Relaxed structures: B2PSb

Biaxial strain was applied to B2PSb in the (0001) plane. Positive strain is tensile. Indices refer to the conventional cell of the ordered crystal (R3m). The atoms and the rest of the lattice relaxed, so that the only stress is the imposed one.

B2PSb (R3m), +1.5% biaxial strain in the (0001) plane, relaxed in r2SCAN (VASP):
{"group": "R3m", "cell": {"a": 3.521, "c": 17.019}, "sites": [["B", "3a", 0, 0, 0.5092], ["B", "3a", 0, 0, 0.9917], ["P", "3a", 0, 0, 0.6228], ["Sb", "3a", 0, 0, 0.1263]]}

B2PSb (R3m), +1.5% biaxial strain in the (0001) plane, relaxed in PBEsol (VASP):
{"group": "R3m", "cell": {"a": 3.507, "c": 16.956}, "sites": [["B", "3a", 0, 0, 0.0085], ["B", "3a", 0, 0, 0.4907], ["P", "3a", 0, 0, 0.3769], ["Sb", "3a", 0, 0, 0.8739]]}

B2PSb (R3m), +3% biaxial strain in the (0001) plane, relaxed in r2SCAN (VASP):
{"group": "R3m", "cell": {"a": 3.573, "c": 16.964}, "sites": [["B", "3a", 0, 0, 0.0082], ["B", "3a", 0, 0, 0.4914], ["P", "3a", 0, 0, 0.3772], ["Sb", "3a", 0, 0, 0.8732]]}

B2PSb (R3m), +4.5% biaxial strain in the (0001) plane, relaxed in r2SCAN (VASP):
{"group": "R3m", "cell": {"a": 3.625, "c": 16.912}, "sites": [["B", "3a", 0, 0, 0.008], ["B", "3a", 0, 0, 0.4919], ["P", "3a", 0, 0, 0.3772], ["Sb", "3a", 0, 0, 0.8728]]}

B2PSb (R3m), +4.5% biaxial strain in the (0001) plane, relaxed in PBEsol (VASP):
{"group": "R3m", "cell": {"a": 3.611, "c": 16.833}, "sites": [["B", "3a", 0, 0, 0.0084], ["B", "3a", 0, 0, 0.4919], ["P", "3a", 0, 0, 0.3768], ["Sb", "3a", 0, 0, 0.8729]]}

B2PSb (R3m), +4.5% biaxial strain in the (0001) plane, other dimensions held, relaxed in r2SCAN (VASP):
{"group": "R3m", "cell": {"a": 3.625, "c": 17.077}, "sites": [["B", "3a", 0, 0, 0.008], ["B", "3a", 0, 0, 0.4917], ["P", "3a", 0, 0, 0.3774], ["Sb", "3a", 0, 0, 0.8729]]}

B2PSb (R3m), +4.5% biaxial strain in the (0001) plane, other dimensions held, relaxed in PBEsol (VASP):
{"group": "R3m", "cell": {"a": 3.611, "c": 17.023}, "sites": [["B", "3a", 0, 0, 0.0083], ["B", "3a", 0, 0, 0.4916], ["P", "3a", 0, 0, 0.3771], ["Sb", "3a", 0, 0, 0.8731]]}
